Orthorhombic In5BSb6 from first principles

In5BSb6 was built from In5GaSb6 (C222; itself made from InSb by substitution) by replacing Ga by B.

The geometry is from r2SCAN (VASP, 520 eV cutoff) under symmetry constraints. Single-point runs followed with the hybrid HSE06 (VASP). Values from PBEsol (VASP) and the machine-learned potential PET-MAD-S 1.6 follow a separate relaxation.

Computing times, on virtual CPUs of a shared Intel Xeon server
Method | k-points | One run
r2SCAN (VASP) | 5×5×5 | 4.3 min on 8 CPUs
PBEsol (VASP) | 5×5×5 | 3.4 min on 4 CPUs
HSE06 (VASP) | 3×3×3 | 23 min on 16 CPUs
PET-MAD-S 1.6 | n/a | under 1 s on 1 CPU
One run is the wall time to compute the 12-atom cell from scratch, at fixed geometry with those k-points, plus any analysis of its bands, orbitals and charges, which differs between methods.

Spin-orbit coupling is left out of the properties listed below, though the crystal holds Sb.

Property | r2SCAN | HSE06 | PBEsol | PET-MAD-S 1.6
Band gap (eV) | 0.00 | 0.27 | 0.00 | n/a
Formation energy (eV/atom) | −0.065 | n/a | 0.074 | −0.064
Volume per atom (Å³) | 31.78 | n/a | 31.21 | 31.39
Bulk modulus (GPa) | n/a | n/a | n/a | 48

It has no band gap in r2SCAN.

At 0 K, PET-MAD-S 1.6 finds no imaginary vibration in a supercell of 24 atoms.

The crystal is orthorhombic (C222). Its primitive cell in fractional coordinates:
a, b, c = 9.999, 9.999, 6.348 Å; α, β, γ = 90°, 90°, 143.06°
B 0.5 0.5 0
In 0.8358 0.1642 0
In 0.1642 0.8358 0
In 0.3432 0.6568 0.5
In 0.6568 0.3432 0.5
In 0 0 0.5
Sb 0.3528 0.2104 0.7873
Sb 0.6472 0.7896 0.7873
Sb 0 0.5 0.7338
Sb 0.7896 0.6472 0.2127
Sb 0.2104 0.3528 0.2127
Sb 0.5 0 0.2662

In has 4 Sb at 2.80 to 2.89 Å; B has 4 Sb at 2.36 Å.